Computed properties of MgBeZn2O4 (I-42m)

The starting structure is a calculated one from the Alexandria database (agm004872234).

Structure relaxed by r2SCAN in the program VASP. Also run on that structure: the hybrid HSE06 (VASP). Relaxed separately: PBEsol (VASP) and the machine-learned potential SevenNet-l3i5.

Computing times, on virtual CPUs of a shared Intel Xeon server
Method | k-points | One run
r2SCAN (VASP) | 7×7×7 | 5.2 min on 1 CPU
PBEsol (VASP) | 7×7×7 | 49 s on 1 CPU
HSE06 (VASP) | 4×4×4 | 4.1 min on 12 CPUs
SevenNet-l3i5 | n/a | under 1 s on 1 CPU
One run is the wall time to compute the 8-atom cell from scratch, at fixed geometry with those k-points, plus any analysis of its bands, orbitals and charges, which differs between methods.

Tetragonal, I-42m (No. 121), with a = 4.389 Å, c = 8.616 Å
Be 2b (0, 0, 1/2)
O 8i (0.278, 0.278, 0.111)
Mg 2a (0, 0, 0)
Zn 4d (0, 1/2, 1/4)

Mg has 4 O at 1.97 Å; Be has 4 O at 1.67 Å; Zn has 4 O at 1.97 Å.

Band gap (eV): r2SCAN gives 2.76, HSE06 gives 3.96, PBEsol gives 2.14
Formation energy (eV/atom): r2SCAN gives −2.268, PBEsol gives −2.094, SevenNet-l3i5 gives −2.029
Volume per atom (Å³): r2SCAN gives 10.37, PBEsol gives 10.37, SevenNet-l3i5 gives 10.76
Mean static permittivity: PBEsol gives 8.1
Bulk modulus (GPa): PBEsol gives 153, SevenNet-l3i5 gives 142
Harmonic-mean electron mass (m_e): r2SCAN gives 0.321, PBEsol gives 0.290
Harmonic-mean hole mass (m_e): r2SCAN gives 0.93, PBEsol gives 0.82
Long-wavelength refractive index: PBEsol gives 1.96
Shear modulus (GPa): PBEsol gives 58, SevenNet-l3i5 gives 55
Debye temperature from elasticity (K): PBEsol gives 545, SevenNet-l3i5 gives 536
Highest TO phonon at Γ (cm⁻¹): PBEsol gives 658, SevenNet-l3i5 gives 637

In r2SCAN the gap is direct; the valence edge is mainly O p; the conduction edge is mainly O s and Zn s.

At 0 K, PBEsol finds no imaginary vibration at the zone centre.